Relaxed structures: CaAuGa6

In CaAuGa6, one Au atom in 4 was replaced by Li, Cu or Cd. All runs used one cell of 32 atoms, in which the atoms and the lattice relaxed.

CaAuGa6 (P4/mmm), relaxed in r2SCAN:
{"group": "P4/mmm", "cell": {"a": 4.384, "c": 8.108}, "sites": [["Au", "1b", 0, 0, 0.5], ["Ca", "1a", 0, 0, 0], ["Ga", "2h", 0.5, 0.5, 0.15], ["Ga", "4i", 0, 0.5, 0.321]]}

CaAuGa6 (P4/mmm), relaxed in PBEsol:
{"group": "P4/mmm", "cell": {"a": 4.355, "c": 8.129}, "sites": [["Au", "1b", 0, 0, 0.5], ["Ca", "1a", 0, 0, 0], ["Ga", "2h", 0.5, 0.5, 0.1489], ["Ga", "4i", 0, 0.5, 0.3205]]}

CaAuGa6 (P4/mmm), relaxed in HISS:
{"group": "P4/mmm", "cell": {"a": 4.38, "c": 8.131}, "sites": [["Au", "1b", 0, 0, 0.5], ["Ca", "1a", 0, 0, 0], ["Ga", "2h", 0.5, 0.5, 0.1499], ["Ga", "4i", 0, 0.5, 0.3221]]}

CaAuGa6 (P4/mmm), relaxed in HSE06:
{"group": "P4/mmm", "cell": {"a": 4.404, "c": 8.184}, "sites": [["Au", "1b", 0, 0, 0.5], ["Ca", "1a", 0, 0, 0], ["Ga", "2h", 0.5, 0.5, 0.1496], ["Ga", "4i", 0, 0.5, 0.3222]]}

Li substituting for Au in CaAuGa6 (P4/mmm), 1 in 4, relaxed in r2SCAN:
{"group": "I4/mmm", "cell": {"a": 8.919, "c": 15.604}, "sites": [["Au", "2b", 0, 0, 0.5], ["Au", "4c", 0, 0.5, 0], ["Ca", "4d", 0, 0.5, 0.25], ["Ca", "4e", 0, 0, 0.2488], ["Ga", "16m", 0.2497, 0.2497, 0.3279], ["Ga", "16n", 0, 0.2428, 0.0856], ["Ga", "16n", 0, 0.2513, 0.411], ["Li", "2a", 0, 0, 0]]}

Li substituting for Au in CaAuGa6 (P4/mmm), 1 in 4, relaxed in PBEsol:
{"group": "I4/mmm", "cell": {"a": 8.859, "c": 15.63}, "sites": [["Au", "2b", 0, 0, 0.5], ["Au", "4c", 0, 0.5, 0], ["Ca", "4d", 0, 0.5, 0.25], ["Ca", "4e", 0, 0, 0.2488], ["Ga", "16m", 0.2499, 0.2499, 0.3273], ["Ga", "16n", 0, 0.2423, 0.0858], ["Ga", "16n", 0, 0.2512, 0.4107], ["Li", "2a", 0, 0, 0]]}

Li substituting for Au in CaAuGa6 (P4/mmm), 1 in 4, relaxed in HISS:
{"group": "I4/mmm", "cell": {"a": 8.92, "c": 15.649}, "sites": [["Au", "2b", 0, 0, 0.5], ["Au", "4c", 0, 0.5, 0], ["Ca", "4d", 0, 0.5, 0.25], ["Ca", "4e", 0, 0, 0.2494], ["Ga", "16m", 0.2496, 0.2496, 0.3278], ["Ga", "16n", 0, 0.2432, 0.0852], ["Ga", "16n", 0, 0.2513, 0.4117], ["Li", "2a", 0, 0, 0]]}

Li substituting for Au in CaAuGa6 (P4/mmm), 1 in 4, relaxed in HSE06:
{"group": "I4/mmm", "cell": {"a": 8.957, "c": 15.764}, "sites": [["Au", "2b", 0, 0, 0.5], ["Au", "4c", 0, 0.5, 0], ["Ca", "4d", 0, 0.5, 0.25], ["Ca", "4e", 0, 0, 0.2492], ["Ga", "16m", 0.2497, 0.2497, 0.3276], ["Ga", "16n", 0, 0.2431, 0.0853], ["Ga", "16n", 0, 0.2513, 0.4116], ["Li", "2a", 0, 0, 0]]}

Cu substituting for Au in CaAuGa6 (P4/mmm), 1 in 4, relaxed in r2SCAN:
{"group": "I4/mmm", "cell": {"a": 8.786, "c": 15.926}, "sites": [["Au", "2b", 0, 0, 0.5], ["Au", "4c", 0, 0.5, 0], ["Ca", "4d", 0, 0.5, 0.25], ["Ca", "4e", 0, 0, 0.2519], ["Cu", "2a", 0, 0, 0], ["Ga", "16m", 0.2497, 0.2497, 0.1738], ["Ga", "16n", 0, 0.2391, 0.0859], ["Ga", "16n", 0, 0.2508, 0.4106]]}

Cu substituting for Au in CaAuGa6 (P4/mmm), 1 in 4, relaxed in PBEsol:
{"group": "I4/mmm", "cell": {"a": 8.715, "c": 15.997}, "sites": [["Au", "2b", 0, 0, 0.5], ["Au", "4c", 0, 0.5, 0], ["Ca", "4d", 0, 0.5, 0.25], ["Ca", "4e", 0, 0, 0.2521], ["Cu", "2a", 0, 0, 0], ["Ga", "16m", 0.2494, 0.2494, 0.1745], ["Ga", "16n", 0, 0.2395, 0.086], ["Ga", "16n", 0, 0.2508, 0.4102]]}

Cu substituting for Au in CaAuGa6 (P4/mmm), 1 in 4, relaxed in HISS:
{"group": "I4/mmm", "cell": {"a": 8.781, "c": 15.983}, "sites": [["Au", "2b", 0, 0, 0.5], ["Au", "4c", 0, 0.5, 0], ["Ca", "4d", 0, 0.5, 0.25], ["Ca", "4e", 0, 0, 0.2517], ["Cu", "2a", 0, 0, 0], ["Ga", "16m", 0.2498, 0.2498, 0.1739], ["Ga", "16n", 0, 0.2401, 0.0856], ["Ga", "16n", 0, 0.2505, 0.4112]]}

Cu substituting for Au in CaAuGa6 (P4/mmm), 1 in 4, relaxed in HSE06:
{"group": "I4/mmm", "cell": {"a": 8.827, "c": 16.088}, "sites": [["Au", "2b", 0, 0, 0.5], ["Au", "4c", 0, 0.5, 0], ["Ca", "4d", 0, 0.5, 0.25], ["Ca", "4e", 0, 0, 0.2517], ["Cu", "2a", 0, 0, 0], ["Ga", "16m", 0.2497, 0.2497, 0.174], ["Ga", "16n", 0, 0.2404, 0.0857], ["Ga", "16n", 0, 0.2507, 0.4111]]}

Cd substituting for Au in CaAuGa6 (P4/mmm), 1 in 4, relaxed in r2SCAN:
{"group": "I4/mmm", "cell": {"a": 8.959, "c": 15.826}, "sites": [["Au", "2b", 0, 0, 0.5], ["Au", "4c", 0, 0.5, 0], ["Ca", "4d", 0, 0.5, 0.25], ["Ca", "4e", 0, 0, 0.2473], ["Cd", "2a", 0, 0, 0], ["Ga", "16m", 0.249, 0.249, 0.327], ["Ga", "16n", 0, 0.2496, 0.4109], ["Ga", "16n", 0, 0.2574, 0.0909]]}

Cd substituting for Au in CaAuGa6 (P4/mmm), 1 in 4, relaxed in PBEsol:
{"group": "I4/mmm", "cell": {"a": 8.909, "c": 15.811}, "sites": [["Au", "2b", 0, 0, 0.5], ["Au", "4c", 0, 0.5, 0], ["Ca", "4d", 0, 0.5, 0.25], ["Ca", "4e", 0, 0, 0.2476], ["Cd", "2a", 0, 0, 0], ["Ga", "16m", 0.249, 0.249, 0.3266], ["Ga", "16n", 0, 0.2495, 0.4107], ["Ga", "16n", 0, 0.2568, 0.0912]]}

Cd substituting for Au in CaAuGa6 (P4/mmm), 1 in 4, relaxed in HISS:
{"group": "I4/mmm", "cell": {"a": 8.952, "c": 15.909}, "sites": [["Au", "2b", 0, 0, 0.5], ["Au", "4c", 0, 0.5, 0], ["Ca", "4d", 0, 0.5, 0.25], ["Ca", "4e", 0, 0, 0.2471], ["Cd", "2a", 0, 0, 0], ["Ga", "16m", 0.249, 0.249, 0.3267], ["Ga", "16n", 0, 0.2496, 0.4114], ["Ga", "16n", 0, 0.2581, 0.0904]]}

Cd substituting for Au in CaAuGa6 (P4/mmm), 1 in 4, relaxed in HSE06:
{"group": "I4/mmm", "cell": {"a": 9.0, "c": 15.998}, "sites": [["Au", "2b", 0, 0, 0.5], ["Au", "4c", 0, 0.5, 0], ["Ca", "4d", 0, 0.5, 0.25], ["Ca", "4e", 0, 0, 0.2471], ["Cd", "2a", 0, 0, 0], ["Ga", "16m", 0.249, 0.249, 0.3266], ["Ga", "16n", 0, 0.2495, 0.4114], ["Ga", "16n", 0, 0.2581, 0.0905]]}
